Relaxed structures: YSc2InN4

In YSc2InN4, one Sc atom in 8 was replaced by Mg, Hf or Pb. All runs used one cell of 32 atoms, in which the atoms and the lattice relaxed.

Hf substituting for Sc in YSc2InN4 (I4/mmm), 1 in 8, relaxed in r2SCAN:
{"group": "I-42m", "cell": {"a": 6.597, "c": 18.516}, "sites": [["Hf", "2a", 0, 0, 0], ["In", "8i", 0.2488, 0.2488, 0.3743], ["N", "4e", 0, 0, 0.1213], ["N", "4e", 0, 0, 0.3756], ["N", "8h", 0, 0.5, 0.1251], ["N", "8i", 0.2454, 0.2454, 0.9993], ["N", "8i", 0.2498, 0.2498, 0.7508], ["Sc", "2b", 0, 0, 0.5], ["Sc", "4c", 0, 0.5, 0], ["Sc", "4d", 0, 0.5, 0.25], ["Sc", "4e", 0, 0, 0.2504], ["Y", "8i", 0.2491, 0.2491, 0.6254]]}

Hf substituting for Sc in YSc2InN4 (I4/mmm), 1 in 8, relaxed in PBEsol:
{"group": "I-42m", "cell": {"a": 6.557, "c": 18.425}, "sites": [["Hf", "2a", 0, 0, 0], ["In", "8i", 0.2487, 0.2487, 0.3742], ["N", "4e", 0, 0, 0.1215], ["N", "4e", 0, 0, 0.3757], ["N", "8h", 0, 0.5, 0.125], ["N", "8i", 0.2458, 0.2458, 0.9998], ["N", "8i", 0.2499, 0.2499, 0.7503], ["Sc", "2b", 0, 0, 0.5], ["Sc", "4c", 0, 0.5, 0], ["Sc", "4d", 0, 0.5, 0.25], ["Sc", "4e", 0, 0, 0.2503], ["Y", "8i", 0.2491, 0.2491, 0.6255]]}

Pb substituting for Sc in YSc2InN4 (I4/mmm), 1 in 8, spin-polarized, relaxed in r2SCAN:
{"group": "I-42m", "cell": {"a": 6.654, "c": 18.614}, "sites": [["In", "8i", 0.2464, 0.2464, 0.3731], ["N", "4e", 0, 0, 0.1338], ["N", "4e", 0, 0, 0.3723], ["N", "8h", 0, 0.5, 0.1242], ["N", "8i", 0.2362, 0.2362, 0.4983], ["N", "8i", 0.2497, 0.2497, 0.7502], ["Pb", "2a", 0, 0, 0], ["Sc", "2b", 0, 0, 0.5], ["Sc", "4c", 0, 0.5, 0], ["Sc", "4d", 0, 0.5, 0.25], ["Sc", "4e", 0, 0, 0.2507], ["Y", "8i", 0.2498, 0.2498, 0.1252]]}

Pb substituting for Sc in YSc2InN4 (I4/mmm), 1 in 8, spin-polarized, relaxed in PBEsol:
{"group": "I-42m", "cell": {"a": 6.614, "c": 18.527}, "sites": [["In", "8i", 0.2464, 0.2464, 0.373], ["N", "4e", 0, 0, 0.1341], ["N", "4e", 0, 0, 0.3722], ["N", "8h", 0, 0.5, 0.124], ["N", "8i", 0.2356, 0.2356, 0.4989], ["N", "8i", 0.2495, 0.2495, 0.7496], ["Pb", "2a", 0, 0, 0], ["Sc", "2b", 0, 0, 0.5], ["Sc", "4c", 0, 0.5, 0], ["Sc", "4d", 0, 0.5, 0.25], ["Sc", "4e", 0, 0, 0.2509], ["Y", "8i", 0.2497, 0.2497, 0.1252]]}
